Tetragonal BaSr3AsBiO from first principles

This crystal was derived from Sr4PBiO (I4mm) by replacing P by As, then replacing 25% of the Sr by Ba in an ordered pattern.

Method
We optimised the atoms and lattice with plane-wave HSE06 in our DFT code, keeping the symmetry. For comparison we relaxed it with r2SCAN (our DFT code) and the machine-learned potential SevenNet-l3i5.

Computing times, on virtual CPUs of a shared AMD EPYC server
Method | k-points | One run
HSE06 (our DFT code) | 5×5×5 | 45 s on 4 CPUs
r2SCAN (our DFT code) | 6×6×6 | 63 s on 1 CPU
r2SCAN+D3(BJ)-ATM (our DFT code) | 6×6×6 | 34 s on 1 CPU
HISS (our DFT code) | 3×3×3 | 50 s on 1 CPU
SevenNet-l3i5 | n/a | under 1 s on 1 CPU
One run is the wall time to compute the 7-atom cell from scratch, at fixed geometry with those k-points, plus any analysis of its bands, orbitals and charges, which differs between methods. Semilocal runs correct the energies, forces and stresses of HSE06 (our DFT code) and HISS (our DFT code) for a coarse k-mesh, and a single run's time leaves them out.

Spin-orbit coupling is left out of the properties listed below, though the crystal holds Bi.

Structure
data_BaSr3AsBiO
_symmetry_space_group_name_H-M 'I4mm'
_symmetry_Int_Tables_number 107
_cell_length_a 4.949
_cell_length_b 4.949
_cell_length_c 17.695
_cell_angle_alpha 90
_cell_angle_beta 90
_cell_angle_gamma 90
loop_
_atom_site_label
_atom_site_fract_x
_atom_site_fract_y
_atom_site_fract_z
O1 0 0 0.8492
As1 0 0 0.4675
Ba1 0 0 0.0003
Sr1 0 0 0.6521
Sr2 0 0.5 0.3398
Bi1 0 0 0.1992

Properties
Property | HSE06 | r2SCAN | SevenNet-l3i5
Band gap (eV) | 1.42 | 1.19 | n/a
Formation energy (eV/atom) | −1.673 | −1.792 | −1.548
Volume per atom (Å³) | 30.96 | 31.01 | 31.79
Bulk modulus (GPa) | n/a | n/a | 36
Harmonic-mean electron mass (m_e) | n/a | 0.250 | n/a
Harmonic-mean hole mass (m_e) | n/a | 0.31 | n/a

In HSE06 the gap is direct. PBEsol in our DFT code disagrees on the band gap, giving 0.73 eV. WC in the program Quantum ESPRESSO disagrees on the band gap, giving 0.77 eV.

Stability
At 0 K, HSE06 finds no imaginary vibration at the zone centre. Its HSE06 energy of mixing from Sr4AsBiO and Ba4AsBiO in the I4mm structure is −11 meV/atom.